Relaxed structures: GaAl6P6Sb

In GaAl6P6Sb, one Al atom in 18 (site 4 of 6) was replaced by In or Hg. All runs used one cell of 42 atoms, in which the atoms and the lattice relaxed.

GaAl6P6Sb (Cm), relaxed in r2SCAN (VASP):
{"group": "Cm", "cell": {"a": 6.811, "b": 3.932, "c": 22.69, "beta": 95.75}, "sites": [["Al", "2a", 0.0015, 0, 0.004], ["Al", "2a", 0.0754, 0.5, 0.7265], ["Al", "2a", 0.2143, 0.5, 0.1427], ["Al", "2a", 0.2885, 0, 0.8651], ["Al", "2a", 0.3529, 0.5, 0.5584], ["Al", "2a", 0.4271, 0, 0.2817], ["Ga", "2a", 0.1397, 0, 0.4201], ["P", "2a", 0.1049, 0, 0.3151], ["P", "2a", 0.1794, 0.5, 0.0377], ["P", "2a", 0.2533, 0, 0.76], ["P", "2a", 0.3177, 0.5, 0.4541], ["P", "2a", 0.3922, 0, 0.1765], ["P", "2a", 0.4664, 0.5, 0.8989], ["Sb", "2a", 0.0365, 0.5, 0.6092]]}

GaAl6P6Sb (Cm), relaxed in PBEsol (VASP):
{"group": "Cm", "cell": {"a": 6.797, "b": 3.924, "c": 22.692, "beta": 95.73}, "sites": [["Al", "2a", 0.0014, 0, 0.0042], ["Al", "2a", 0.0756, 0.5, 0.7271], ["Al", "2a", 0.2142, 0.5, 0.1427], ["Al", "2a", 0.2885, 0, 0.8656], ["Al", "2a", 0.3526, 0.5, 0.5576], ["Al", "2a", 0.4272, 0, 0.2814], ["Ga", "2a", 0.14, 0, 0.4196], ["P", "2a", 0.105, 0, 0.315], ["P", "2a", 0.1792, 0.5, 0.0378], ["P", "2a", 0.2534, 0, 0.7603], ["P", "2a", 0.3179, 0.5, 0.4533], ["P", "2a", 0.3921, 0, 0.1765], ["P", "2a", 0.4663, 0.5, 0.8991], ["Sb", "2a", 0.0366, 0.5, 0.6097]]}

In substituting for Al (site 4 of 6) in GaAl6P6Sb (Cm), 1 in 18, relaxed in r2SCAN (VASP):
42
Lattice="0.0001 6.8218 0 5.908 3.411 0 -1.9693 -1.137 -22.6914" pbc="T T T"
P 0 2.274 -20.415
P 3.939 2.274 -20.423
P 1.97 5.685 -20.415
Al -0.003 -0.002 -19.663
Al 1.973 3.409 -19.663
Al 3.939 6.826 -19.663
P -0.005 -0.003 -17.286
P 1.976 3.408 -17.286
P 3.939 6.829 -17.286
Al 1.962 1.133 -16.538
Al 0.008 4.544 -16.538
Al 3.939 4.557 -16.538
Sb 1.87 1.08 -13.891
Sb 0.098 4.491 -13.89
Sb 3.938 4.661 -13.89
Al 0 2.274 -12.655
In 3.938 2.273 -12.663
Al 1.969 5.685 -12.655
P 0 2.274 -10.288
P 1.969 5.685 -10.288
P 3.938 2.274 -10.165
Ga 0.009 0.005 -9.483
Ga 1.96 3.417 -9.483
Ga 3.939 6.811 -9.483
P 0.008 0.005 -7.112
P 1.961 3.416 -7.112
P 3.939 6.812 -7.113
Al 1.973 1.139 -6.359
Al 3.939 4.543 -6.359
Al -0.004 4.55 -6.358
P 1.971 1.138 -3.987
P -0.002 4.55 -3.987
P 3.939 4.545 -3.987
Al 0 2.275 -3.229
Al 3.938 2.274 -3.223
Al 1.97 5.685 -3.229
P 0 2.275 -0.857
P 3.938 2.274 -0.853
P 1.97 5.685 -0.857
Al 0.001 0 -0.103
Al 1.969 3.411 -0.098
Al 3.939 6.821 -0.098

In substituting for Al (site 4 of 6) in GaAl6P6Sb (Cm), 1 in 18, relaxed in PBEsol (VASP):
42
Lattice="0.0001 6.8074 -0.0001 5.8956 3.4038 -0.0003 -1.9644 -1.1342 -22.6853" pbc="T T T"
P 0.001 2.27 -20.411
P 3.932 2.27 -20.421
P 1.966 5.673 -20.411
Al -0.002 -0.001 -19.665
Al 1.97 3.402 -19.665
Al 3.931 6.812 -19.665
P -0.005 -0.003 -17.285
P 1.972 3.401 -17.285
P 3.931 6.815 -17.286
Al 1.959 1.131 -16.543
Al 0.008 4.534 -16.543
Al 3.931 4.547 -16.543
Sb 1.864 1.076 -13.894
Sb 0.101 4.48 -13.894
Sb 3.93 4.655 -13.894
In 3.93 2.269 -12.657
Al 0 2.269 -12.629
Al 1.965 5.673 -12.629
P 0 2.269 -10.267
P 1.965 5.673 -10.267
P 3.93 2.269 -10.164
Ga 0.007 0.004 -9.473
Ga 1.957 3.408 -9.473
Ga 3.93 6.798 -9.473
P 0.008 0.005 -7.112
P 1.957 3.408 -7.112
P 3.931 6.798 -7.112
Al 1.97 1.137 -6.355
Al -0.004 4.541 -6.355
Al 3.931 4.534 -6.355
P 1.967 1.136 -3.986
P -0.002 4.54 -3.986
P 3.931 4.536 -3.986
Al 0 2.27 -3.229
Al 3.93 2.269 -3.223
Al 1.966 5.673 -3.23
P 0.001 2.271 -0.858
P 3.93 2.269 -0.854
P 1.967 5.673 -0.858
Al 0.001 0.001 -0.107
Al 1.965 3.404 -0.101
Al 3.931 6.807 -0.101

Hg substituting for Al (site 4 of 6) in GaAl6P6Sb (Cm), 1 in 18, relaxed in r2SCAN (VASP):
42
Lattice="0 6.7827 0 5.874 3.3914 0.0001 -1.9581 -1.1305 -22.8403" pbc="T T T"
P -0.001 2.261 -20.569
P 3.916 2.261 -20.578
P 1.957 5.651 -20.569
Al -0.003 -0.002 -19.805
Al 1.961 3.389 -19.805
Al 3.915 6.786 -19.805
P -0.007 -0.004 -17.429
P 1.964 3.387 -17.429
P 3.915 6.79 -17.429
Al 1.949 1.125 -16.666
Al 0.008 4.516 -16.666
Al 3.916 4.532 -16.666
Sb 1.917 1.107 -14.01
Sb 0.041 4.498 -14.01
Sb 3.916 4.569 -14.01
Al 0 2.261 -12.733
Al 1.958 5.652 -12.733
Hg 3.916 2.261 -12.576
P 0.001 2.261 -10.358
P 1.959 5.653 -10.358
P 3.917 2.262 -10.16
Ga 0.012 0.007 -9.524
Ga 1.949 3.398 -9.524
Ga 3.917 6.771 -9.524
P 0.016 0.009 -7.148
P 1.942 3.401 -7.148
P 3.916 6.765 -7.148
Al 1.966 1.135 -6.388
Al -0.007 4.526 -6.388
Al 3.916 4.513 -6.388
P 1.962 1.133 -4.013
P -0.004 4.524 -4.013
P 3.916 4.517 -4.013
Al 0 2.261 -3.25
Al 3.915 2.26 -3.238
Al 1.958 5.652 -3.25
P 0 2.262 -0.875
P 3.915 2.26 -0.867
P 1.958 5.652 -0.875
Al 0 0 -0.11
Al 1.956 3.392 -0.104
Al 3.916 6.781 -0.104

Hg substituting for Al (site 4 of 6) in GaAl6P6Sb (Cm), 1 in 18, relaxed in PBEsol (VASP):
42
Lattice="0 6.7715 0 5.8643 3.3857 0.0001 -1.9549 -1.1287 -22.8319" pbc="T T T"
P -0.001 2.257 -20.562
P 3.91 2.257 -20.572
P 1.954 5.642 -20.562
Al -0.004 -0.002 -19.799
Al 1.958 3.383 -19.799
Al 3.909 6.775 -19.799
P -0.007 -0.004 -17.423
P 1.961 3.381 -17.423
P 3.908 6.779 -17.422
Al 1.945 1.123 -16.658
Al 0.009 4.508 -16.659
Al 3.909 4.525 -16.659
Sb 1.922 1.11 -14.005
Sb 0.034 4.495 -14.005
Sb 3.91 4.553 -14.005
Al 0 2.257 -12.72
Al 1.955 5.643 -12.72
Hg 3.911 2.258 -12.563
P 0 2.257 -10.345
P 1.955 5.643 -10.345
P 3.91 2.257 -10.157
Ga 0.012 0.007 -9.52
Ga 1.944 3.393 -9.52
Ga 3.91 6.759 -9.52
P 0.016 0.01 -7.151
P 1.939 3.395 -7.151
P 3.91 6.753 -7.151
Al 1.964 1.134 -6.387
Al -0.009 4.52 -6.387
Al 3.91 4.504 -6.387
P 1.959 1.131 -4.014
P -0.005 4.517 -4.014
P 3.91 4.509 -4.014
Al 0 2.258 -3.251
Al 1.955 5.642 -3.251
Al 3.909 2.257 -3.237
P 0 2.258 -0.877
P 3.908 2.256 -0.867
P 1.956 5.642 -0.877
Al 0.001 0.001 -0.112
Al 1.953 3.386 -0.104
Al 3.909 6.77 -0.104
